TaZr2Zn3 (P4/mmm)

This crystal was built from HfZr2Zn3 (P4/mmm) by replacing Hf by Ta.

r2SCAN: meta-GGA DFT (our DFT code), gave the structure
HSE06: hybrid DFT (our DFT code), relaxed for itself
PBEsol: plane-wave DFT (our DFT code), relaxed for itself
PBEsol+SOC: plane-wave DFT (VASP), at the r2SCAN geometry

Computing times, on virtual CPUs of a shared AMD EPYC server
Method | k-points | One run
r2SCAN (our DFT code) | 12×12×4 | 50 s on 1 CPU
r2SCAN (GPAW) | 12×12×4 | not given
PBEsol (our DFT code) | 12×12×4 | 33 s on 1 CPU
PBEsol+SOC (VASP) | 12×12×4 | not given
OFR2 (VASP) | 12×12×4 | not given
r2SCAN (our DFT code, second run) | 12×12×4 | 72 s on 1 CPU
HSE06 (our DFT code) | 10×10×3 | 40 s on 4 CPUs
HISS (our DFT code) | 10×10×3 | 37 s on 4 CPUs
One run is the wall time to compute the 6-atom cell from scratch, at fixed geometry with those k-points, plus any analysis of its bands, orbitals and charges, which differs between methods.

A machine-learned potential finds that this structure, once disturbed, distorts and gains at least 48 meV per atom. HSE06 tends to make a metal's bands too wide and its moments too large, so a GGA is often nearer to measurement. The density of states is a broadened average over interpolated bands, and can be 20% or more from the value at the Fermi level itself.

data_TaZr2Zn3
_symmetry_space_group_name_H-M 'P4/mmm'
_symmetry_Int_Tables_number 123
_cell_length_a 3.367
_cell_length_b 3.367
_cell_length_c 9.235
_cell_angle_alpha 90
_cell_angle_beta 90
_cell_angle_gamma 90
loop_
_atom_site_label
_atom_site_fract_x
_atom_site_fract_y
_atom_site_fract_z
Zn1 0.5 0.5 0.5
Zn2 0.5 0.5 0.1509
Zr1 0 0 0.3249
Ta1 0 0 0

Formation energy (eV/atom): r2SCAN gives −0.149, HSE06 gives −0.118, PBEsol gives −0.128
Volume per atom (Å³): r2SCAN gives 17.44, HSE06 gives 17.60, PBEsol gives 17.02
Density of states at E_F (states/eV per atom): r2SCAN gives 0.49, HSE06 gives 0.31, PBEsol gives 0.63, PBEsol+SOC gives 0.67
Highest phonon at Γ (cm⁻¹): r2SCAN gives 203, HSE06 gives 206, PBEsol gives 198

It has no band gap in r2SCAN, and the states at the Fermi level are mainly Zr d and Ta d. It has none in HSE06 or HISS either.

At 0 K, r2SCAN finds no imaginary vibration at the zone centre, though PBEsol finds it unstable against strain.